Computed properties of CdPb2Hg3S3Se3 (P31m)

This crystal was modelled from CdHgSSe (P3m1; itself made from Cd2SSe by substitution) by replacing 66.7% of the Cd by Pb in an ordered pattern.

The geometry is from LDA (GPAW, 550 eV cutoff) under symmetry constraints. Single-point runs followed with the hybrid HSE06 (VASP). Values from the machine-learned potential PET-OMat-S follow a separate relaxation.

Computing times, on virtual CPUs of a shared server
Method | k-points | One run
LDA (GPAW) | 4×4×4 | 5 min on 4 CPUs
r2SCAN (VASP) | 4×4×4 | not given
HSE06 (VASP) | 2×2×2 | not given
PET-OMat-S | n/a | under 1 s on 1 CPU
One run is the wall time to compute the 12-atom cell from scratch, at fixed geometry with those k-points, plus any analysis of its bands, orbitals and charges, which differs between methods.

A machine-learned potential finds that this structure, once disturbed, distorts and gains at least 6 meV per atom. Spin-orbit coupling is left out of the properties listed below, though the crystal holds Hg and Pb. The formation energy's elemental references include the S8 molecule.

The crystal is trigonal (P31m). Its primitive cell in extended XYZ format, in Å:
12
Lattice="0 0 -6.8472 6.618 -3.8209 0 -6.618 -3.8209 0" pbc="T T T"
S -2.017 -3.93 -5.972
S 2.017 -3.93 -5.972
S 0 -7.423 -5.972
Se 2.206 -1.274 -2.778
Se 0 -5.095 -2.531
Se -2.206 -1.274 -2.778
Pb 2.206 -1.274 -6.709
Pb -2.206 -1.274 -6.709
Cd 0 -5.095 -6.759
Hg -2.149 -3.854 -3.451
Hg 2.149 -3.854 -3.451
Hg 0 -7.575 -3.451

Cd has 3 S at 2.46 and 1 Se at 2.62 Å; Hg has 1 S at 2.53 and 3 Se at 2.65 to 2.67 Å; Pb has 3 S at 2.76 and 1 Se at 2.92 Å.

At 0 K, PET-OMat-S finds no imaginary vibration at the zone centre.

Property | Method and value
Band gap (eV) | LDA gives 0.00, HSE06 gives 0.20
Formation energy (eV/atom) | LDA gives −0.309, PET-OMat-S gives −0.312
Volume per atom (Å³) | LDA gives 28.86, PET-OMat-S gives 31.81
Bulk modulus (GPa) | PET-OMat-S gives 39

It has no band gap in LDA.